Relaxed structures: In2GaAlO6

One point defect at a time was put into In2GaAlO6: O vacancy (site 2 of 6); O interstitial. The perfect cell has 30 atoms. Its lattice was held, and the atoms relaxed.

In2GaAlO6 (P1), relaxed in r2SCAN (VASP):
30
Lattice="-1.0482 3.1961 5.8555 -6.1466 4.7941 -0.3698 -6.1466 -4.7941 -0.3698" pbc="T T T"
O -10.754 0 0.059
O -4.607 -1.598 0.429
O -4.607 1.598 0.429
In -7.154 -1.598 0.458
In -7.154 1.598 0.458
In -1.008 0 0.828
Ga -10.771 1.599 1.347
O -6.567 -3.196 1.61
O -6.567 0 1.61
O -6.567 3.196 1.61
O -8.878 -1.598 1.724
Ga -4.625 0.001 1.717
O -8.878 1.598 1.724
Ga -4.625 3.197 1.717
O -2.731 0 2.094
O -10.851 3.196 2.727
O -4.704 1.598 3.097
O -4.704 4.794 3.097
In -8.611 0 3.183
In -8.611 3.196 3.183
In -2.464 1.598 3.553
Al -11.939 3.196 4.124
O -6.677 0 4.355
O -6.677 3.196 4.355
O -6.677 6.392 4.355
O -9.091 1.598 4.513
Al -5.792 1.598 4.494
O -9.091 4.794 4.513
Al -5.792 4.794 4.494
O -2.944 3.196 4.883

In2GaAlO6 (started in P1), relaxed in PBEsol (VASP) (doubtful: it relaxed to a cell whose proportions differ from the given one's by over 8%):
{"group": "Cm", "cell": {"a": 12.27, "b": 3.2, "c": 5.952, "beta": 96.65}, "sites": [["Al", "2a", 0.0993, 0, 0.8191], ["Ga", "2a", 0.1523, 0.5, 0.3387], ["In", "2a", 0.354, 0, 0.6235], ["In", "2a", 0.4314, 0.5, 0.1479], ["O", "2a", 0.0254, 0.5, 0.8047], ["O", "2a", 0.1345, 0, 0.1213], ["O", "2a", 0.1664, 0, 0.5702], ["O", "2a", 0.3105, 0.5, 0.3804], ["O", "2a", 0.3323, 0.5, 0.8535], ["O", "2a", 0.4937, 0, 0.3406]]}

A neutral O vacancy (site 2 of 6) in In2GaAlO6 (P1), 30-atom cell, relaxed in r2SCAN (VASP):
29
Lattice="-1.0482 3.1961 5.8555 -6.1466 4.7941 -0.3698 -6.1466 -4.7941 -0.3698" pbc="T T T"
O -10.874 -0.198 -0.027
In -7.186 1.64 0.224
O -4.633 -1.564 0.448
O -4.65 1.661 0.444
In -7.221 -1.627 0.479
In -1.014 -0.044 0.672
O -6.587 -3.263 1.529
O -6.639 0.07 1.532
Ga -10.85 1.637 1.489
O -8.92 1.605 1.621
O -6.651 3.158 1.605
Ga -4.679 -0.016 1.75
Ga -4.68 3.201 1.719
O -8.911 -1.621 1.779
O -2.766 0.027 2.11
O -10.974 3.156 2.681
In -8.424 3.203 3.041
In -8.453 0.03 3.063
O -4.749 4.862 3.063
O -4.721 1.605 3.152
In -2.534 1.572 3.698
Al -11.302 3.665 4.33
O -6.578 -0.008 4.387
O -8.851 1.624 4.4
O -6.562 3.25 4.388
Al -5.861 1.615 4.527
O -9.63 4.329 4.575
Al -5.111 4.325 4.711
O -3.433 3.656 4.988

A neutral O vacancy (site 2 of 6) in In2GaAlO6 (P1), 30-atom cell, relaxed in PBEsol (VASP):
29
Lattice="-1.0445 3.2004 5.8595 -6.1239 4.8006 -0.3699 -6.1239 -4.8006 -0.3699" pbc="T T T"
O -10.848 -0.182 -0.012
In -7.14 1.64 0.227
O -4.652 1.672 0.441
In -7.171 -1.628 0.469
O -4.635 -1.57 0.454
In -1.006 -0.036 0.677
O -6.616 0.069 1.546
Ga -10.81 1.63 1.488
O -6.578 -3.264 1.558
O -8.882 1.605 1.62
O -6.631 3.167 1.609
Ga -4.66 3.207 1.724
O -8.871 -1.623 1.768
Ga -4.662 -0.019 1.762
O -2.754 0.026 2.103
O -10.923 3.156 2.683
In -8.4 3.205 3.041
In -8.42 0.027 3.061
O -4.699 1.607 3.142
O -4.725 4.862 3.06
In -2.5 1.577 3.686
Al -11.256 3.669 4.338
O -6.565 -0.012 4.391
O -8.85 1.622 4.404
O -6.553 3.256 4.392
Al -5.839 1.617 4.525
O -9.581 4.356 4.575
Al -5.092 4.333 4.714
O -3.412 3.638 4.984

A neutral O interstitial in In2GaAlO6 (P1), 30-atom cell, relaxed in r2SCAN (VASP):
31
Lattice="-1.0482 3.1961 5.8555 -6.1466 4.7941 -0.3698 -6.1466 -4.7941 -0.3698" pbc="T T T"
O -10.466 -0.057 0.084
In -7.176 -1.638 0.369
O -4.473 1.563 0.429
O -4.302 -1.639 0.505
In -7.134 1.517 0.518
In -1.114 -0.068 0.716
Ga -10.7 1.557 1.265
O -6.487 -3.266 1.434
O -6.453 -0.114 1.527
O -6.489 3.196 1.497
Ga -4.553 3.131 1.649
O -8.808 -1.64 1.79
Ga -4.553 -0.065 1.761
O -8.807 1.525 1.814
O -2.648 -0.055 2.156
O -10.787 3.166 2.727
O -4.641 1.525 3.043
O -4.758 4.764 3.047
In -8.835 -0.066 3.249
In -8.542 3.122 3.227
In -2.382 1.544 3.544
Al -11.686 2.918 4.201
O -7.013 -0.754 4.402
O -6.904 0.727 4.411
O -6.597 3.193 4.394
O -6.65 6.31 4.371
O -9.418 1.596 4.55
O -9.012 4.742 4.534
Al -5.753 4.762 4.516
Al -5.373 1.861 4.617
O -3.389 2.986 4.893

A neutral O interstitial in In2GaAlO6 (P1), 30-atom cell, relaxed in PBEsol (VASP) (doubtful: it relaxed to a cell whose proportions differ from the given one's by over 8%):
31
Lattice="-1.0445 3.2004 5.8595 -6.1239 4.8006 -0.3699 -6.1239 -4.8006 -0.3699" pbc="T T T"
O -10.431 -0.058 0.112
In -7.159 -1.638 0.35
O -4.474 1.564 0.443
O -4.279 -1.645 0.514
In -7.096 1.517 0.497
In -1.089 -0.069 0.699
Ga -10.666 1.565 1.27
O -6.481 -3.263 1.445
O -6.446 -0.119 1.529
O -6.487 3.197 1.515
Ga -4.546 3.132 1.67
O -8.775 -1.64 1.79
Ga -4.543 -0.07 1.764
O -8.767 1.523 1.811
O -2.634 -0.047 2.142
O -10.74 3.17 2.712
O -4.627 1.524 3.038
O -4.746 4.767 3.047
In -8.794 -0.061 3.245
In -8.486 3.132 3.202
In -2.352 1.549 3.531
Al -11.584 2.9 4.226
O -6.971 -0.762 4.418
O -6.892 0.722 4.43
O -6.582 3.189 4.407
O -6.626 6.327 4.388
O -9.433 1.623 4.539
O -8.992 4.75 4.52
Al -5.728 4.767 4.529
Al -5.327 1.869 4.63
O -3.392 2.991 4.887
